Relaxed structures: RhCu4Al5

Films of RhCu4Al5 were cut with (110) or (101) faces. Each has the bulk's composition, and bare surfaces. Indices refer to the conventional cell of the ordered crystal (P4/m). On the cubic axes of the simpler crystal in which Cu and Rh aren't told apart, (110) is of the type {310} and (101) is of the type {521}. The in-plane lattice was held at the bulk's, and all atoms relaxed.

RhCu4Al5 (P4/m), relaxed in PBEsol:
{"group": "P4/m", "cell": {"a": 6.569, "c": 2.994}, "sites": [["Al", "1c", 0.5, 0.5, 0], ["Al", "4j", 0.0991, 0.699, 0], ["Cu", "4k", 0.2018, 0.4027, 0.5], ["Rh", "1b", 0, 0, 0.5]]}

RhCu4Al5 (P4/m), relaxed in r2SCAN+rVV10:
{"group": "P4/m", "cell": {"a": 6.564, "c": 2.988}, "sites": [["Al", "1c", 0.5, 0.5, 0], ["Al", "4j", 0.0991, 0.699, 0], ["Cu", "4k", 0.2018, 0.4026, 0.5], ["Rh", "1b", 0, 0, 0.5]]}

The (110) surface of RhCu4Al5 (P4/m), 9.3 Å film, relaxed in r2SCAN:
20
Lattice="2.9951 0 0 0 9.3052 0 0 0 21.3627" pbc="T T F"
Al 0 5.772 6.565
Cu 1.498 0.953 6.708
Al 0 2.801 7.3
Cu 1.498 7.598 7.318
Rh 1.498 4.659 8.303
Al 0 0.005 8.41
Al 0 6.569 9.221
Cu 1.498 1.865 9.369
Al 0 3.733 10.166
Cu 1.498 8.335 10.297
Cu 1.498 5.623 11.065
Al 0 0.919 11.196
Cu 1.498 2.787 11.994
Al 0 7.389 12.142
Al 0 4.648 12.952
Rh 1.498 9.299 13.06
Cu 1.498 6.359 14.045
Al 0 1.851 14.063
Cu 1.498 3.7 14.655
Al 0 8.185 14.798

The (110) surface of RhCu4Al5 (P4/m), 9.3 Å film, relaxed in PBEsol:
20
Lattice="2.994 0 0 0 9.2906 0 0 0 21.3627" pbc="T T F"
Al 0 5.763 6.562
Cu 1.497 0.956 6.731
Al 0 2.816 7.286
Cu 1.497 7.606 7.292
Rh 1.497 4.653 8.324
Al 0 0.002 8.421
Al 0 6.57 9.206
Cu 1.497 1.873 9.36
Al 0 3.729 10.176
Cu 1.497 8.307 10.313
Cu 1.497 5.628 11.05
Al 0 0.917 11.187
Cu 1.497 2.772 12.002
Al 0 7.366 12.157
Al 0 4.643 12.941
Rh 1.497 9.283 13.039
Al 0 1.829 14.077
Cu 1.497 6.33 14.071
Cu 1.497 3.689 14.631
Al 0 8.173 14.801

The (110) surface of RhCu4Al5 (P4/m), 9.3 Å film, relaxed in r2SCAN+rVV10:
20
Lattice="2.9878 0 0 0 9.2834 0 0 0 21.3627" pbc="T T F"
Al 0 5.752 6.559
Cu 1.494 0.937 6.712
Al 0 2.789 7.301
Cu 1.494 7.572 7.332
Rh 1.494 4.646 8.307
Al 0 0.003 8.419
Al 0 6.551 9.222
Cu 1.494 1.864 9.368
Al 0 3.725 10.17
Cu 1.494 8.313 10.3
Cu 1.494 5.612 11.063
Al 0 0.917 11.193
Cu 1.494 2.778 11.994
Al 0 7.374 12.141
Al 0 4.639 12.944
Rh 1.494 9.279 13.055
Cu 1.494 6.353 14.03
Al 0 1.853 14.061
Cu 1.494 3.705 14.651
Al 0 8.173 14.804

The (101) surface of RhCu4Al5 (P4/m), 10.9 Å film, relaxed in r2SCAN:
40
Lattice="6.5798 0 0 0 7.2294 0 0 0 23.3676" pbc="T T F"
Al 1.908 0.52 6.645
Cu 5.141 4.246 6.745
Al 5.937 1.834 7.039
Cu 2.758 5.411 7.164
Al 3.232 2.913 7.438
Rh 0.009 6.643 7.673
Cu 3.994 0.484 7.917
Al 0.678 4.206 7.966
Cu 1.26 1.846 8.733
Al 4.608 5.443 8.768
Al 1.979 6.578 9.239
Cu 5.261 2.991 9.283
Cu 2.62 4.101 9.738
Al 5.918 0.555 9.76
Al 3.309 1.708 10.192
Rh 0.005 5.357 10.35
Al 0.618 2.941 10.877
Cu 3.933 6.616 10.967
Cu 1.385 0.536 11.438
Al 4.576 4.174 11.428
Cu 5.195 1.72 11.93
Al 2.004 5.312 11.939
Cu 2.646 2.87 12.401
Al 5.961 6.544 12.49
Rh 6.575 4.128 13.018
Al 3.271 0.548 13.175
Al 0.661 1.701 13.608
Cu 3.959 5.385 13.629
Al 4.601 2.908 14.128
Cu 1.319 6.494 14.085
Cu 5.32 0.411 14.635
Al 1.971 4.043 14.6
Al 5.902 5.28 15.401
Cu 2.586 1.772 15.45
Rh 6.57 2.843 15.695
Al 3.348 6.573 15.93
Cu 3.822 4.074 16.204
Al 0.643 0.422 16.329
Cu 1.439 5.24 16.622
Al 4.672 1.736 16.723

The (101) surface of RhCu4Al5 (P4/m), 10.9 Å film, relaxed in PBEsol:
40
Lattice="6.5694 0 0 0 7.2195 0 0 0 23.3676" pbc="T T F"
Al 1.899 0.506 6.639
Cu 5.118 4.251 6.766
Al 5.919 1.83 7.023
Cu 2.761 5.399 7.174
Al 3.213 2.895 7.418
Rh -0.001 6.635 7.691
Cu 3.997 0.463 7.883
Al 0.676 4.207 7.955
Cu 1.237 1.846 8.728
Al 4.592 5.442 8.794
Al 1.98 6.566 9.244
Cu 5.259 2.998 9.276
Cu 2.602 4.08 9.73
Al 5.907 0.557 9.774
Al 3.307 1.699 10.151
Rh 0.009 5.349 10.355
Al 0.607 2.928 10.879
Cu 3.924 6.628 11.001
Cu 1.413 0.531 11.439
Al 4.562 4.177 11.428
Cu 5.156 1.722 11.928
Al 2.007 5.295 11.94
Cu 2.645 2.844 12.366
Al 5.962 6.544 12.489
Rh 6.56 4.124 13.012
Al 3.263 0.554 13.216
Al 0.663 1.696 13.593
Cu 3.967 5.393 13.638
Al 4.59 2.907 14.124
Cu 1.31 6.474 14.092
Cu 5.332 0.407 14.64
Al 1.977 4.031 14.574
Al 5.893 5.266 15.413
Cu 2.573 1.79 15.484
Rh 0.001 2.838 15.676
Al 3.356 6.577 15.95
Cu 3.809 4.074 16.193
Al 0.65 0.423 16.344
Cu 1.452 5.221 16.601
Al 4.67 1.747 16.729

The (101) surface of RhCu4Al5 (P4/m), 10.9 Å film, relaxed in r2SCAN+rVV10:
40
Lattice="6.5643 0 0 0 7.2123 0 0 0 23.3676" pbc="T T F"
Al 1.904 0.521 6.646
Cu 5.13 4.249 6.752
Al 5.92 1.832 7.041
Cu 2.751 5.403 7.173
Al 3.225 2.911 7.442
Rh 0.007 6.627 7.68
Cu 3.982 0.487 7.934
Al 0.678 4.195 7.973
Cu 1.258 1.838 8.736
Al 4.595 5.43 8.777
Al 1.974 6.565 9.245
Cu 5.248 2.985 9.284
Cu 2.612 4.093 9.742
Al 5.904 0.556 9.764
Al 3.3 1.706 10.198
Rh 0.006 5.345 10.352
Al 0.617 2.933 10.876
Cu 3.926 6.6 10.969
Cu 1.379 0.535 11.437
Al 4.564 4.162 11.428
Cu 5.185 1.716 11.93
Al 2 5.301 11.94
Cu 2.638 2.863 12.399
Al 5.947 6.53 12.491
Rh 6.559 4.118 13.015
Al 3.264 0.544 13.169
Al 0.66 1.695 13.603
Cu 3.952 5.37 13.625
Al 4.59 2.898 14.123
Cu 1.316 6.478 14.084
Cu 5.306 0.413 14.631
Al 1.969 4.033 14.591
Cu 2.582 1.764 15.433
Al 5.887 5.268 15.394
Rh 6.557 2.836 15.688
Al 3.339 6.553 15.925
Cu 3.814 4.06 16.195
Al 0.644 0.418 16.327
Cu 1.434 5.214 16.615
Al 4.66 1.73 16.722
